CaCeZr2O7 (Imma)

The starting structure is that of Pr2Zr2O7 (Fd-3m), with Pr replaced by equal parts of Ca and Ce in one ordered arrangement.

The geometry is from PBE (VASP, 520 eV cutoff) under symmetry constraints. Values from the machine-learned potential MACE-MPA-0 follow a separate relaxation.

Computing times, on virtual CPUs of a shared server
Method | k-points | One run
PBE (VASP) | 4×4×4 | 3.2 min on 12 CPUs
MACE-MPA-0 | n/a | under 1 s on 1 CPU
One run is the wall time to compute the 22-atom cell from scratch, at fixed geometry with those k-points, plus any analysis of its bands, orbitals and charges, which differs between methods.

data_CaCeZr2O7
_symmetry_space_group_name_H-M 'Imma'
_symmetry_Int_Tables_number 74
_cell_length_a 7.451
_cell_length_b 7.6
_cell_length_c 10.636
_cell_angle_alpha 90
_cell_angle_beta 90
_cell_angle_gamma 90
loop_
_atom_site_label
_atom_site_fract_x
_atom_site_fract_y
_atom_site_fract_z
O1 0 0.75 0.0808
O2 0.2191 0.043 0.1218
O3 0 0.25 0.3377
O4 0 0.25 0.6105
Ca1 0.25 0.25 0.75
Zr1 0 0 0
Zr2 0.25 0.25 0.25
Ce1 0 0 0.5

Ca has 8 O at 2.38 to 2.62 Å; Ce has 8 O at 2.23 to 2.57 Å; Zr has 6 O at 2.08 to 2.11 Å.

Method | Band gap (eV) | Formation energy (eV/atom) | Volume per atom (Å³) | Bulk modulus (GPa)
PBE | 1.12 | −3.358 | 13.69 | n/a
MACE-MPA-0 | n/a | −3.458 | 13.88 | 142

In PBE the gap is direct; the valence edge is mainly O p; the conduction edge is mainly Ce f.

At 0 K, MACE-MPA-0 finds a vibration that is very soft or unstable.